Crystal record: NaInW2O8 (P-3m1)

This crystal was built from RbInW2O8 (P-3m1) by replacing Rb by Na.

How was it computed?
We optimised the atoms and lattice with plane-wave r2SCAN in our DFT code, keeping the symmetry. We then ran G0W0@r2SCAN (VASP) on the result.

Computing times, on virtual CPUs of a shared AMD EPYC server
Method | k-points | One run
r2SCAN (our DFT code) | 5×5×4 | 27 s on 1 CPU
HLE17 (VASP) | 5×5×4 | not given
r2SCAN (our DFT code, second run) | 5×5×4 | 15 s on 1 CPU
Hartree-Fock (VASP) | 3×3×2 | not given
HSE06 (VASP) | 3×3×2 | not given
G0W0@r2SCAN (VASP) | 3×3×2 | not given
evGW0@r2SCAN (VASP) | 2×2×2 | not given
G0W0+BSE (VASP) | 4×4×3 | not given
One run is the wall time to compute the 12-atom cell from scratch, at fixed geometry with those k-points, plus any analysis of its bands, orbitals and charges, which differs between methods. The time of a method with +BSE in its name includes its semilocal bands and screening, but not the run whose gap it borrows.

The G0W0@r2SCAN gap is rough, as its basis and k-mesh aren't fully converged. Spin-orbit coupling is left out of the properties listed below, though the crystal holds W.

What does the calculation predict?
Band gap (eV): r2SCAN gives 5.11, G0W0@r2SCAN gives 6.72
Formation energy (eV/atom): r2SCAN gives −2.200
Volume per atom (Å³): r2SCAN gives 15.89
Mean static permittivity: r2SCAN gives 6.8

In r2SCAN the gap is indirect; the valence edge is mainly O p; the conduction edge is mainly W d and O p. The self-consistent evGW0@r2SCAN in the program VASP gives a band gap of 6.86 eV. Hartree-Fock typically makes a semiconductor's gap 5.9 eV too wide. Hartree-Fock in the program VASP disagrees on the band gap, giving 14.42 eV. The machine-learned potential PET-OMat-S disagrees on the volume per atom, giving 17.07 Å³. mBJ in the program VASP has no result, as it failed a test of convergence. Excitons were added by the Bethe-Salpeter equation (G0W0+BSE, in VASP), on PBEsol bands moved rigidly to the gap of G0W0@r2SCAN. In tests, such excitons' binding energies lay up to 35% above those of published calculations. The ions are held still. In a polar crystal their screening weakens the real binding, at times severalfold if it is well under 1 eV. The equation's k-mesh and limited bands can put its refractive index 5% off, or 10% near the absorption edge. Too narrow a borrowed gap puts the excitons too low by as much, and an index too high. In G0W0+BSE, the lowest direct exciton's binding energy is 2.12 eV, the lowest bright exciton's energy is 4.78 eV and the mean refractive index at 589 nm is 1.82. The binding energy counts from the smallest direct gap, and that exciton is dark or weak.

What has been measured?
A sample of this composition has been made, with a cell that fits P2/c (Klevtsov et al., 1970).

What is known of its stability?
At 0 K, r2SCAN finds no imaginary vibration at the zone centre, though the machine-learned potential PET-OMat-S finds almost no stiffness against one strain.

Where are the atoms?
data_NaInW2O8
_symmetry_space_group_name_H-M 'P-3m1'
_symmetry_Int_Tables_number 164
_cell_length_a 5.83
_cell_length_b 5.83
_cell_length_c 6.479
_cell_angle_alpha 90
_cell_angle_beta 90
_cell_angle_gamma 120
loop_
_atom_site_label
_atom_site_fract_x
_atom_site_fract_y
_atom_site_fract_z
O1 0.6667 0.3333 0.0568
O2 0.1642 0.3284 0.294
Na1 0 0 0
In1 0 0 0.5
W1 0.3333 0.6667 0.2104